Relaxed structures: V2S3

Hydrostatic pressure was applied to V2S3. The atoms and the lattice relaxed at each pressure.

V2S3 (R-3c), relaxed in GAM (VASP):
{"group": "R-3c", "cell": {"a": 5.834, "c": 16.369}, "sites": [["S", "18e", 0, 0.3349, 0.75], ["V", "12c", 0, 0, 0.1707]]}

V2S3 (R-3c), relaxed in HISS (our DFT code):
{"group": "R-3c", "cell": {"a": 5.555, "c": 16.702}, "sites": [["S", "18e", 0, 0.3395, 0.75], ["V", "12c", 0, 0, 0.1647]]}

V2S3 (R-3c), relaxed in LDA (CP2K):
{"group": "R-3c", "cell": {"a": 5.538, "c": 16.539}, "sites": [["S", "18e", 0, 0.3422, 0.75], ["V", "12c", 0, 0, 0.1667]]}

V2S3 (R-3c), at 2 GPa, relaxed in r2SCAN (our DFT code):
{"group": "R-3c", "cell": {"a": 5.651, "c": 16.615}, "sites": [["S", "18e", 0, 0.3398, 0.25], ["V", "12c", 0, 0, 0.1662]]}

V2S3 (R-3c), at 2 GPa, relaxed in PBEsol (our DFT code):
{"group": "R-3c", "cell": {"a": 5.542, "c": 16.624}, "sites": [["S", "18e", 0, 0.343, 0.25], ["V", "12c", 0, 0, 0.167]]}

V2S3 (R-3c), at 2 GPa, relaxed in GAM (VASP):
{"group": "R-3c", "cell": {"a": 5.756, "c": 16.385}, "sites": [["S", "18e", 0, 0.337, 0.75], ["V", "12c", 0, 0, 0.1693]]}

V2S3 (R-3c), at 2 GPa, relaxed in HSE06 (our DFT code):
{"group": "R-3c", "cell": {"a": 5.545, "c": 16.665}, "sites": [["S", "18e", 0, 0.3417, 0.75], ["V", "12c", 0, 0, 0.166]]}

V2S3 (R-3c), at 2 GPa, relaxed in HISS (our DFT code):
{"group": "R-3c", "cell": {"a": 5.526, "c": 16.647}, "sites": [["S", "18e", 0, 0.3404, 0.25], ["V", "12c", 0, 0, 0.165]]}

V2S3 (R-3c), at 4 GPa, relaxed in r2SCAN (our DFT code):
{"group": "R-3c", "cell": {"a": 5.619, "c": 16.569}, "sites": [["S", "18e", 0, 0.3407, 0.25], ["V", "12c", 0, 0, 0.1663]]}

V2S3 (R-3c), at 4 GPa, relaxed in PBEsol (our DFT code):
{"group": "R-3c", "cell": {"a": 5.511, "c": 16.586}, "sites": [["S", "18e", 0, 0.3438, 0.25], ["V", "12c", 0, 0, 0.1671]]}

V2S3 (R-3c), at 4 GPa, relaxed in GAM (VASP):
{"group": "R-3c", "cell": {"a": 5.686, "c": 16.433}, "sites": [["S", "18e", 0, 0.3385, 0.75], ["V", "12c", 0, 0, 0.1684]]}

V2S3 (R-3c), at 4 GPa, relaxed in HSE06 (our DFT code):
{"group": "R-3c", "cell": {"a": 5.516, "c": 16.62}, "sites": [["S", "18e", 0, 0.3425, 0.75], ["V", "12c", 0, 0, 0.1661]]}

V2S3 (R-3c), at 4 GPa, relaxed in HISS (our DFT code):
{"group": "R-3c", "cell": {"a": 5.499, "c": 16.598}, "sites": [["S", "18e", 0, 0.3412, 0.25], ["V", "12c", 0, 0, 0.1652]]}

V2S3 (R-3c), at 6 GPa, relaxed in r2SCAN (our DFT code):
{"group": "R-3c", "cell": {"a": 5.588, "c": 16.527}, "sites": [["S", "18e", 0, 0.3414, 0.75], ["V", "12c", 0, 0, 0.1664]]}

V2S3 (R-3c), at 6 GPa, relaxed in PBEsol (our DFT code):
{"group": "R-3c", "cell": {"a": 5.482, "c": 16.551}, "sites": [["S", "18e", 0, 0.3446, 0.25], ["V", "12c", 0, 0, 0.1672]]}

V2S3 (R-3c), at 6 GPa, relaxed in GAM (VASP):
{"group": "R-3c", "cell": {"a": 5.636, "c": 16.427}, "sites": [["S", "18e", 0, 0.3396, 0.25], ["V", "12c", 0, 0, 0.168]]}

V2S3 (R-3c), at 6 GPa, relaxed in HSE06 (our DFT code):
{"group": "R-3c", "cell": {"a": 5.49, "c": 16.576}, "sites": [["S", "18e", 0, 0.3432, 0.75], ["V", "12c", 0, 0, 0.1663]]}

V2S3 (R-3c), at 6 GPa, relaxed in HISS (our DFT code):
{"group": "R-3c", "cell": {"a": 5.473, "c": 16.55}, "sites": [["S", "18e", 0, 0.342, 0.25], ["V", "12c", 0, 0, 0.1654]]}

V2S3 (R-3c), at 6 GPa, relaxed in LDA (CP2K):
{"group": "R-3c", "cell": {"a": 5.453, "c": 16.432}, "sites": [["S", "18e", 0, 0.3444, 0.75], ["V", "12c", 0, 0, 0.1671]]}
